Relaxed structures: V2O5

Shear strain was applied to V2O5 between [010] and [100]. The strain is the decrease of the right angle between them, in hundredths of a radian. Only the atoms relaxed in the strained cells.

V2O5 (Pmmn), +0.75% shear strain between [010] and [100], relaxed in r2SCAN (doubtful: two programs disagree under PBEsol):
{"group": "P2/c", "cell": {"a": 3.541, "b": 4.372, "c": 12.029, "beta": 106.69}, "sites": [["O", "2f", 0.5, 0.0054, 0.75], ["O", "4g", 0.1828, 0.0054, 0.9314], ["O", "4g", 0.3509, 0.4725, 0.6039], ["V", "4g", 0.349, 0.1128, 0.6016]]}

V2O5 (Pmmn), +0.75% shear strain between [010] and [100], relaxed in PBEsol (doubtful: two programs disagree under PBEsol):
{"group": "P2/c", "cell": {"a": 3.537, "b": 4.369, "c": 12.017, "beta": 106.69}, "sites": [["O", "2f", 0.5, 0.0065, 0.75], ["O", "4g", 0.183, 0.0062, 0.9316], ["O", "4g", 0.3507, 0.4736, 0.6037], ["V", "4g", 0.3487, 0.1125, 0.6014]]}

V2O5 (Pmmn), +0.75% shear strain between [010] and [100], relaxed in r2SCAN+D3(BJ)-ATM:
{"group": "P2/c", "cell": {"a": 3.536, "b": 4.291, "c": 12.041, "beta": 106.65}, "sites": [["O", "2f", 0.5, 0.0054, 0.75], ["O", "4g", 0.1827, 0.0044, 0.9313], ["O", "4g", 0.3507, 0.4791, 0.6038], ["V", "4g", 0.3491, 0.1123, 0.6018]]}

V2O5 (Pmmn), +1.5% shear strain between [010] and [100], relaxed in r2SCAN (doubtful: two programs disagree under PBEsol):
{"group": "P2/c", "cell": {"a": 3.541, "b": 4.372, "c": 12.004, "beta": 106.29}, "sites": [["O", "2f", 0.5, 0.0053, 0.75], ["O", "4g", 0.1842, 0.0054, 0.9314], ["O", "4g", 0.3479, 0.4725, 0.6039], ["V", "4g", 0.3463, 0.1127, 0.6016]]}

V2O5 (Pmmn), +1.5% shear strain between [010] and [100], relaxed in PBEsol (doubtful: two programs disagree under PBEsol):
{"group": "P2/c", "cell": {"a": 3.537, "b": 4.369, "c": 11.992, "beta": 106.29}, "sites": [["O", "2f", 0.5, 0.0064, 0.75], ["O", "4g", 0.1844, 0.0062, 0.9316], ["O", "4g", 0.3476, 0.4735, 0.6038], ["V", "4g", 0.346, 0.1124, 0.6014]]}

V2O5 (Pmmn), +1.5% shear strain between [010] and [100], relaxed in r2SCAN+D3(BJ)-ATM:
{"group": "P2/c", "cell": {"a": 3.536, "b": 4.291, "c": 12.016, "beta": 106.25}, "sites": [["O", "2f", 0.5, 0.0053, 0.75], ["O", "4g", 0.1841, 0.0044, 0.9313], ["O", "4g", 0.3477, 0.4791, 0.6038], ["V", "4g", 0.3465, 0.1123, 0.6018]]}

V2O5 (Pmmn), +2.25% shear strain between [010] and [100], relaxed in r2SCAN (doubtful: two programs disagree under PBEsol):
{"group": "P2/c", "cell": {"a": 3.541, "b": 4.372, "c": 11.979, "beta": 105.9}, "sites": [["O", "2f", 0.5, 0.0053, 0.75], ["O", "4g", 0.1856, 0.0053, 0.9314], ["O", "4g", 0.3449, 0.4724, 0.6039], ["V", "4g", 0.3437, 0.1126, 0.6017]]}

V2O5 (Pmmn), +2.25% shear strain between [010] and [100], relaxed in PBEsol (doubtful: two programs disagree under PBEsol):
{"group": "P2/c", "cell": {"a": 3.537, "b": 4.369, "c": 11.967, "beta": 105.9}, "sites": [["O", "2f", 0.5, 0.0064, 0.75], ["O", "4g", 0.1858, 0.0061, 0.9316], ["O", "4g", 0.3446, 0.4734, 0.6038], ["V", "4g", 0.3434, 0.1123, 0.6015]]}

V2O5 (Pmmn), +2.25% shear strain between [010] and [100], relaxed in r2SCAN+D3(BJ)-ATM:
{"group": "P2/c", "cell": {"a": 3.536, "b": 4.291, "c": 11.991, "beta": 105.86}, "sites": [["O", "2f", 0.5, 0.0053, 0.75], ["O", "4g", 0.1856, 0.0043, 0.9314], ["O", "4g", 0.3448, 0.479, 0.6038], ["V", "4g", 0.3439, 0.1122, 0.6018]]}
